Crystal record: Ti2VTa2C5 (R-3m)

The starting structure is that of Ta4WC5 (R-3m), with half of the Ta replaced by Ti and W replaced by V in one ordered arrangement.

Structure relaxed by PBE in the program VASP. Relaxed separately: the machine-learned potential PET-OMAD-S.

Computing times, on virtual CPUs of a shared server
Method | k-points | One run
PBE (VASP) | 12×12×12 | 1.8 min on 8 CPUs
MS2 (VASP) | 12×12×12 | 7.5 min on 6 CPUs
PET-OMAD-S | n/a | under 1 s on 1 CPU
One run is the wall time to compute the 10-atom cell from scratch, at fixed geometry with those k-points, plus any analysis of its bands, orbitals and charges, which differs between methods.

The density of states is a broadened average over interpolated bands, and can be 20% or more from the value at the Fermi level itself. The formation energy's elemental references include diamond-cubic C.

data_Ti2VTa2C5
_symmetry_space_group_name_H-M 'R-3m'
_symmetry_Int_Tables_number 166
_cell_length_a 3.091
_cell_length_b 3.091
_cell_length_c 37.664
_cell_angle_alpha 90
_cell_angle_beta 90
_cell_angle_gamma 120
loop_
_atom_site_label
_atom_site_fract_x
_atom_site_fract_y
_atom_site_fract_z
C1 0 0 0.4027
C2 0 0 0
C3 0 0 0.1976
Ti1 0 0 0.1034
V1 0 0 0.5
Ta1 0 0 0.2984

Method | Formation energy (eV/atom) | Volume per atom (Å³) | Bulk modulus (GPa) | Density of states at E_F (states/eV per atom)
PBE | −0.725 | 10.39 | n/a | 0.34
PET-OMAD-S | −0.783 | 10.08 | 273 | n/a

It has no band gap in PBE, and the states at the Fermi level are mainly V d, Ta d and Ti d.

At 0 K, PET-OMAD-S finds no imaginary vibration in a supercell of 40 atoms.